Relaxed structures: PbCd7S8

The amount of As in PbCd7S8 was varied, by putting it in place of one S atom (site 3 of 4) in cells of 64, 32 and 16 atoms. In each cell the atoms and the lattice relaxed.

As substituting for S (site 3 of 4) in PbCd7S8 (Amm2), 3.12% As, spin-polarized, relaxed in r2SCAN:
64
Lattice="-8.4685 8.4193 0.0326 8.4685 8.4193 0.0326 0 -8.4653 -11.9364" pbc="T T T"
Cd -0.052 -4.253 -11.917
Cd 0.052 4.166 -11.884
Pb -4.234 4.121 -11.777
S -6.38 -0.049 -10.473
S -2.089 -0.049 -10.473
S 2.134 -0.042 -10.425
S 6.335 -0.042 -10.425
S 1.861 -4.263 -10.296
S -2.014 -4.235 -10.319
S -1.861 4.157 -10.263
S 2.014 4.185 -10.286
Cd -2.059 -2.103 -8.947
Cd 2.062 -2.142 -8.932
Cd -6.454 2.003 -8.898
Cd -2.014 2.003 -8.898
Cd 2.1 2.045 -8.923
Cd 6.369 2.045 -8.923
Cd -2.062 6.277 -8.899
Cd 2.059 6.316 -8.914
As -4.234 2.191 -7.554
S -4.234 6.13 -7.566
S 4.234 2.19 -7.531
S 4.234 6.174 -7.537
S -0.009 -2.107 -7.417
S 0.063 2.073 -7.395
S 0.009 6.312 -7.385
S -0.063 10.492 -7.362
Cd 0.004 -4.232 -5.975
Pb -4.234 -0.017 -5.966
Cd -0.01 -0.02 -5.978
Cd -4.234 4.168 -5.871
Cd -0.004 4.187 -5.942
Cd 4.234 4.175 -5.926
Pb -4.234 8.355 -5.853
Cd 0.01 8.399 -5.945
S 2.116 4.206 -4.467
S 6.353 4.206 -4.467
S -2.001 -0.026 -4.398
S -6.381 4.242 -4.425
S -2.087 4.242 -4.425
S 2.001 8.393 -4.366
S 1.889 0.023 -4.331
S -1.889 8.443 -4.298
Cd -2.065 2.117 -2.999
Cd 2.065 10.536 -2.967
Cd 2.047 2.139 -2.946
Cd -6.431 6.322 -2.927
Cd -2.037 6.322 -2.927
Cd 2.085 6.269 -2.948
Cd 6.384 6.269 -2.948
Cd -2.047 10.558 -2.913
S 4.234 10.286 -1.663
S 4.234 6.381 -1.582
S -4.234 6.506 -1.636
S -4.234 10.41 -1.604
S -0.032 2.128 -1.449
S 0.03 6.302 -1.43
S 0.032 10.548 -1.417
S -0.03 14.721 -1.398
Pb -4.234 4.183 -0.06
Cd -4.234 8.44 0.029
Cd 0.033 8.418 0.021
Cd 4.234 8.377 0.018
Cd 8.435 8.418 0.021

As substituting for S (site 3 of 4) in PbCd7S8 (Amm2), 3.12% As, spin-polarized, relaxed in PBEsol:
64
Lattice="-8.3839 8.3441 0.0286 8.3839 8.3441 0.0286 0 -8.3845 -11.8346" pbc="T T T"
Cd -4.192 -0.025 -11.801
Pb -4.192 4.099 -11.708
S -6.317 -0.045 -10.383
S -2.067 -0.045 -10.383
S 2.112 -0.039 -10.338
S 6.272 -0.039 -10.338
S -1.973 -4.194 -10.231
S 1.862 -4.224 -10.208
S -1.862 4.121 -10.18
S 1.973 4.15 -10.203
Cd -2.035 -2.081 -8.873
Cd 2.047 -2.118 -8.858
Cd 2.075 2.03 -8.855
Cd 6.309 2.03 -8.855
Cd -6.384 1.985 -8.824
Cd -1.999 1.985 -8.824
Cd -2.047 6.226 -8.829
Cd 2.035 6.263 -8.845
As -4.192 2.174 -7.479
S 4.192 2.189 -7.482
S -4.192 6.072 -7.497
S 4.192 6.115 -7.484
S -0.005 -2.088 -7.357
S 0.06 2.059 -7.337
S 0.005 6.256 -7.328
S -0.06 10.403 -7.309
Cd 0.003 -4.192 -5.925
Cd -0.006 -0.016 -5.935
Cd 4.192 4.143 -5.878
Cd -0.003 4.152 -5.896
Cd 0.006 8.328 -5.907
Pb 4.192 8.319 -5.879
Cd -4.192 4.134 -5.809
Pb -4.192 8.293 -5.821
S -1.968 -0.017 -4.357
S -6.321 4.206 -4.388
S -2.063 4.206 -4.388
S 2.095 4.169 -4.431
S 6.289 4.169 -4.431
S 1.876 0.018 -4.298
S 1.968 8.327 -4.328
S -1.876 8.362 -4.269
Cd -2.042 2.106 -2.971
Cd 2.031 2.117 -2.927
Cd 2.061 6.218 -2.932
Cd 6.323 6.218 -2.932
Cd -6.365 6.263 -2.902
Cd -2.019 6.263 -2.902
Cd 2.042 10.45 -2.942
Cd -2.031 10.461 -2.899
S -4.192 6.442 -1.618
S 4.192 6.352 -1.586
S 4.192 10.209 -1.648
S -4.192 10.3 -1.596
S -0.024 2.106 -1.438
S 0.031 6.247 -1.422
S 0.024 10.451 -1.41
S -0.031 14.591 -1.393
Pb -4.192 4.147 -0.045
Cd -0.034 4.174 0.013
Cd 0.032 8.342 0.017
Cd 4.192 8.313 0.017
Cd 8.352 8.342 0.017
Cd 0.034 12.519 0.042

As substituting for S (site 3 of 4) in PbCd7S8 (Amm2), 6.25% As, relaxed in r2SCAN:
32
Lattice="0 -8.4163 -0.0578 8.4713 0 0 0 0.0816 11.9101" pbc="T T T"
Pb 4.236 -4.307 -0.01
Cd 0 -0.005 0
Cd 4.236 -0.032 0.006
S 2.108 0.003 1.456
S 6.363 0.003 1.456
S 1.93 -4.173 1.569
S 6.541 -4.173 1.569
Cd 2.054 -6.335 2.94
Cd 6.417 -6.335 2.94
Cd 2.072 -2.07 2.97
Cd 6.399 -2.07 2.97
As 4.236 -6.122 4.326
S 4.236 -2.194 4.387
S 0 -6.271 4.457
S 0 -2.048 4.481
Cd 0 -8.371 5.847
Pb 4.236 -8.351 5.866
Cd 0 -4.171 5.923
Cd 4.236 -4.197 6.053
S 1.989 -8.356 7.431
S 6.482 -8.356 7.431
S 2.08 -4.112 7.45
S 6.392 -4.112 7.45
Cd 2.055 -6.233 8.874
Cd 6.416 -6.233 8.874
Cd 2.078 -2.042 8.943
Cd 6.394 -2.042 8.943
S 4.236 -6.466 10.157
S 4.236 -1.935 10.298
S 0 -6.217 10.398
S 0 -2.006 10.418
Cd 0 -4.108 11.857

As substituting for S (site 3 of 4) in PbCd7S8 (Amm2), 6.25% As, relaxed in PBEsol:
32
Lattice="0 -8.3412 -0.0481 8.3881 0 0 0 0.068 11.8079" pbc="T T T"
Pb 4.194 -4.24 -0.009
Cd 0 -0.01 0
Cd 4.194 -0.022 0.015
S 2.086 -0.011 1.448
S 6.302 -0.011 1.448
S 1.907 -4.15 1.56
S 6.481 -4.15 1.56
Cd 2.028 -6.293 2.916
Cd 6.36 -6.293 2.916
Cd 2.054 -2.065 2.949
Cd 6.334 -2.065 2.949
As 4.194 -6.044 4.281
S 0 -6.224 4.426
S 4.194 -2.193 4.353
S 0 -2.042 4.447
Cd 0 -8.304 5.807
Pb 4.194 -8.273 5.807
Cd 0 -4.143 5.876
Cd 4.194 -4.16 6.025
S 1.974 -8.285 7.374
S 6.415 -8.285 7.374
S 2.056 -4.087 7.396
S 6.332 -4.087 7.396
Cd 2.038 -6.188 8.81
Cd 6.35 -6.188 8.81
Cd 2.057 -2.027 8.862
Cd 6.331 -2.027 8.862
S 4.194 -6.405 10.097
S 4.194 -1.901 10.199
S 0 -6.182 10.317
S 0 -2.002 10.326
Cd 0 -4.085 11.75

As substituting for S (site 3 of 4) in PbCd7S8 (Amm2), 12.5% As, relaxed in r2SCAN:
16
Lattice="0 4.2427 6.004 0 -4.1398 5.9311 8.4949 0 0" pbc="T T T"
Cd 4.247 -0.031 0.123
S 2.076 0.023 1.494
S 6.419 0.023 1.494
Cd 2.08 -2.061 2.967
Cd 6.415 -2.061 2.967
Cd 2.075 2.075 3.02
Cd 6.42 2.075 3.02
S 4.247 -2.171 4.375
As 4.247 2.275 4.407
S 0 -2.049 4.467
S 0 2.16 4.487
Cd 0 0.066 5.892
Pb 4.247 0.062 5.971
Cd 0 4.215 5.997
S 1.973 0.078 7.5
S 6.522 0.078 7.5

As substituting for S (site 3 of 4) in PbCd7S8 (Amm2), 12.5% As, relaxed in PBEsol:
16
Lattice="0 4.2024 5.9539 0 -4.1046 5.8845 8.4132 0 0" pbc="T T T"
Cd 4.207 -0.023 0.14
S 2.054 0.017 1.487
S 6.359 0.017 1.487
Cd 2.063 -2.051 2.947
Cd 6.35 -2.051 2.947
Cd 2.049 2.055 2.988
Cd 6.364 2.055 2.988
S 4.207 -2.161 4.346
S 0 -2.038 4.433
S 0 2.14 4.449
As 4.207 2.282 4.359
Cd 0 0.062 5.839
Pb 4.207 0.071 5.913
Cd 0 4.173 5.947
S 1.953 0.072 7.437
S 6.461 0.072 7.437
